Relaxed structures: Nb2Se5

Hydrostatic pressure was applied to Nb2Se5. The atoms and the lattice relaxed at each pressure.

Nb2Se5 (I4/mmm), unstable to distortion according to a learned potential, relaxed in PBE (GPAW):
{"group": "I4/mmm", "cell": {"a": 6.833, "c": 12.019}, "sites": [["Nb", "4e", 0, 0, 0.2], ["Se", "2a", 0, 0, 0], ["Se", "8f", 0.25, 0.25, 0.25]]}

Nb2Se5 (I4/mmm), unstable to distortion according to a learned potential, relaxed in RPBE (SIESTA):
{"group": "I4/mmm", "cell": {"a": 6.973, "c": 12.057}, "sites": [["Nb", "4e", 0, 0, 0.2023], ["Se", "2a", 0, 0, 0], ["Se", "8f", 0.25, 0.25, 0.25]]}

Nb2Se5 (I4/mmm), at 1 GPa, relaxed in PBE (GPAW):
{"group": "I4/mmm", "cell": {"a": 6.822, "c": 11.764}, "sites": [["Nb", "4e", 0, 0, 0.2026], ["Se", "2a", 0, 0, 0], ["Se", "8f", 0.25, 0.25, 0.25]]}

Nb2Se5 (I4/mmm), at 1 GPa, relaxed in RPBE (SIESTA):
{"group": "I4/mmm", "cell": {"a": 6.959, "c": 11.771}, "sites": [["Nb", "4e", 0, 0, 0.2054], ["Se", "2a", 0, 0, 0], ["Se", "8f", 0.25, 0.25, 0.25]]}

Nb2Se5 (I4/mmm), at 2 GPa, relaxed in PBE (GPAW):
{"group": "I4/mmm", "cell": {"a": 6.821, "c": 11.469}, "sites": [["Nb", "4e", 0, 0, 0.2061], ["Se", "2a", 0, 0, 0], ["Se", "8f", 0.25, 0.25, 0.25]]}

Nb2Se5 (I4/mmm), at 2 GPa, relaxed in RPBE (SIESTA):
{"group": "I4/mmm", "cell": {"a": 6.956, "c": 11.452}, "sites": [["Nb", "4e", 0, 0, 0.2093], ["Se", "2a", 0, 0, 0], ["Se", "8f", 0.25, 0.25, 0.25]]}

Nb2Se5 (I4/mmm), at 3 GPa, relaxed in PBE (GPAW):
{"group": "I4/mmm", "cell": {"a": 6.834, "c": 11.093}, "sites": [["Nb", "4e", 0, 0, 0.2114], ["Se", "2a", 0, 0, 0], ["Se", "8f", 0.25, 0.25, 0.25]]}

Nb2Se5 (I4/mmm), at 3 GPa, relaxed in RPBE (SIESTA):
{"group": "I4/mmm", "cell": {"a": 6.96, "c": 11.093}, "sites": [["Nb", "4e", 0, 0, 0.2143], ["Se", "2a", 0, 0, 0], ["Se", "8f", 0.25, 0.25, 0.25]]}

Nb2Se5 (I4/mmm), at 4 GPa, relaxed in PBE (GPAW):
{"group": "I4/mmm", "cell": {"a": 6.867, "c": 10.551}, "sites": [["Nb", "4e", 0, 0, 0.2203], ["Se", "2a", 0, 0, 0], ["Se", "8f", 0.25, 0.25, 0.25]]}

Nb2Se5 (I4/mmm), at 4 GPa, relaxed in RPBE (SIESTA):
{"group": "I4/mmm", "cell": {"a": 6.968, "c": 10.719}, "sites": [["Nb", "4e", 0, 0, 0.2202], ["Se", "2a", 0, 0, 0], ["Se", "8f", 0.25, 0.25, 0.25]]}
